Relaxed structures: TiVO4

A uniaxial stress strained TiVO4 along [001]. Positive strain is tensile. Indices refer to the conventional cell of the ordered crystal (Pnc2). The atoms and the rest of the lattice relaxed, so that the only stress is the imposed one.

TiVO4 (Pnc2), -1% uniaxial strain along [001], spin-polarized, relaxed in r2SCAN (VASP):
{"group": "Pnc2", "cell": {"a": 4.856, "b": 4.523, "c": 5.422}, "sites": [["O", "4c", 0.1718, 0.2273, 0.8807], ["O", "4c", 0.3385, 0.7321, 0.6151], ["Ti", "2a", 0, 0, 0.1718], ["V", "2b", 0.5, 0, 0.8364]]}

TiVO4 (Pnc2), -1% uniaxial strain along [001], spin-polarized, relaxed in PBEsol (VASP):
{"group": "Pnc2", "cell": {"a": 4.866, "b": 4.5, "c": 5.384}, "sites": [["O", "4c", 0.1705, 0.2249, 0.876], ["O", "4c", 0.3412, 0.7326, 0.6209], ["Ti", "2a", 0, 0, 0.1672], ["V", "2b", 0.5, 0, 0.839]]}

TiVO4 (Pnc2), -2% uniaxial strain along [001], spin-polarized, relaxed in r2SCAN (VASP) (doubtful: the run may have ended in a false, metastable or unconverged electronic or spin state):
{"group": "Pnc2", "cell": {"a": 4.896, "b": 4.533, "c": 5.368}, "sites": [["O", "4c", 0.169, 0.2247, 0.8768], ["O", "4c", 0.3409, 0.7303, 0.6214], ["Ti", "2a", 0, 0, 0.1691], ["V", "2b", 0.5, 0, 0.8344]]}

TiVO4 (Pnc2), -2% uniaxial strain along [001], spin-polarized, relaxed in PBEsol (VASP):
{"group": "Pnc2", "cell": {"a": 4.875, "b": 4.523, "c": 5.329}, "sites": [["O", "4c", 0.1708, 0.2237, 0.8756], ["O", "4c", 0.3408, 0.7316, 0.6212], ["Ti", "2a", 0, 0, 0.1678], ["V", "2b", 0.5, 0, 0.8386]]}

TiVO4 (Pnc2), -3% uniaxial strain along [001], spin-polarized, relaxed in r2SCAN (VASP) (doubtful: the run may have ended in a false, metastable or unconverged electronic or spin state):
{"group": "Pnc2", "cell": {"a": 4.903, "b": 4.555, "c": 5.313}, "sites": [["O", "4c", 0.1695, 0.2239, 0.8769], ["O", "4c", 0.3405, 0.7295, 0.6212], ["Ti", "2a", 0, 0, 0.1698], ["V", "2b", 0.5, 0, 0.8341]]}

TiVO4 (Pnc2), -3% uniaxial strain along [001], spin-polarized, relaxed in PBEsol (VASP):
{"group": "Pnc2", "cell": {"a": 4.883, "b": 4.547, "c": 5.275}, "sites": [["O", "4c", 0.1712, 0.2225, 0.8752], ["O", "4c", 0.3404, 0.7305, 0.6215], ["Ti", "2a", 0, 0, 0.1687], ["V", "2b", 0.5, 0, 0.838]]}

TiVO4 (Pnc2), -3% uniaxial strain along [001], other dimensions held, spin-polarized, relaxed in r2SCAN (VASP):
{"group": "Pnc2", "cell": {"a": 4.846, "b": 4.502, "c": 5.313}, "sites": [["O", "4c", 0.1733, 0.2278, 0.8826], ["O", "4c", 0.3371, 0.733, 0.6133], ["Ti", "2a", 0, 0, 0.1726], ["V", "2b", 0.5, 0, 0.8356]]}

TiVO4 (Pnc2), -3% uniaxial strain along [001], other dimensions held, spin-polarized, relaxed in PBEsol (VASP):
{"group": "Pnc2", "cell": {"a": 4.856, "b": 4.478, "c": 5.275}, "sites": [["O", "4c", 0.1722, 0.2251, 0.8772], ["O", "4c", 0.3395, 0.7333, 0.6189], ["Ti", "2a", 0, 0, 0.1677], ["V", "2b", 0.5, 0, 0.8401]]}
